Crystal record: Lu3ZrS4 (Pm-3m)

Lu3ZrS4 was modelled from ScS (Fm-3m) by replacing 75% of the Sc by Lu in an ordered pattern, then replacing Sc by Zr.

The geometry is from PBE (420 eV cutoff) under symmetry constraints. Values from the machine-learned potential SevenNet-0 follow a separate relaxation.

Computing times, on virtual CPUs of a shared Intel Xeon (Granite Rapids) server
Method | k-points | One run
PBE | 7×7×7 | 30 s on 1 CPU
SevenNet-0 | n/a | under 1 s on 1 CPU
One run is the wall time to compute the 8-atom cell from scratch, at fixed geometry with those k-points, plus any analysis of its bands, orbitals and charges, which differs between methods.

A machine-learned potential finds that this structure, once disturbed, distorts and gains at least 8 meV per atom. The density of states is a broadened average over interpolated bands, and can be 20% or more from the value at the Fermi level itself. PBE: This metal's phonons change too much with the k-mesh or smearing to give. The formation energy's elemental references include the S8 molecule.

Property | PBE | SevenNet-0
Formation energy (eV/atom) | −1.699 | −1.736
Volume per atom (Å³) | 19.11 | 19.01
Bulk modulus (GPa) | 108 | 122
Density of states at E_F (states/eV per atom) | 0.58 | n/a

It has no band gap in PBE, and the states at the Fermi level are mainly Lu d and Zr d. With 10×10×10 k-points in place of 7×7×7, PBE gives a density of states at E_F of 0.52 states/eV per atom.

At 0 K, SevenNet-0 finds a vibration that is very soft or unstable.

The crystal is cubic (Pm-3m). Its primitive cell in fractional coordinates:
a, b, c = 5.347, 5.347, 5.347 Å; α, β, γ = 90°, 90°, 90°
S 0 0 0
S 0.5 0.5 0
S 0.5 0 0.5
S 0 0.5 0.5
Lu 0.5 0.5 0.5
Lu 0 0 0.5
Lu 0 0.5 0
Zr 0.5 0 0